Computed properties of PdPtSbSn (P3m1)

PdPtSbSn was derived from PdPtSbBi (P3m1; itself made from BiPd by substitution) by replacing Bi by Sn.

How was it computed?
PBEsol: plane-wave DFT (VASP), gave the structure
PET-OMAD-S: machine-learned potential, relaxed for itself

Computing times, on virtual CPUs of a shared server
Method | k-points | One run
PBEsol (VASP) | 10×10×7 | 59 s on 1 CPU
revTPSS (VASP) | 10×10×7 | 3.4 min on 1 CPU
PET-OMAD-S | n/a | under 1 s on 1 CPU
One run is the wall time to compute the 4-atom cell from scratch, at fixed geometry with those k-points, plus any analysis of its bands, orbitals and charges, which differs between methods.

The density of states is a broadened average over interpolated bands, and can be 20% or more from the value at the Fermi level itself. The Fermi velocity is from interpolated bands, which at times puts it 10 to 20% too low.

Where are the atoms?
data_PdPtSbSn
_symmetry_space_group_name_H-M 'P3m1'
_symmetry_Int_Tables_number 156
_cell_length_a 4.108
_cell_length_b 4.108
_cell_length_c 5.499
_cell_angle_alpha 90
_cell_angle_beta 90
_cell_angle_gamma 120
loop_
_atom_site_label
_atom_site_fract_x
_atom_site_fract_y
_atom_site_fract_z
Pd1 0 0 0.0004
Sb1 0.3333 0.6667 0.2532
Pt1 0 0 0.4995
Sn1 0.6667 0.3333 0.7469

What does the calculation predict?
Property | Method and value
Formation energy (eV/atom) | PBEsol gives −0.526, PET-OMAD-S gives −0.512
Volume per atom (Å³) | PBEsol gives 20.09, PET-OMAD-S gives 20.10
Bulk modulus (GPa) | PET-OMAD-S gives 120
Density of states at E_F (states/eV per atom) | PBEsol gives 0.43
Mean Fermi velocity (10⁵ m/s) | PBEsol gives 7.2

It has no band gap in PBEsol.

What is known of its stability?
At 0 K, PET-OMAD-S finds no imaginary vibration in a supercell of 32 atoms.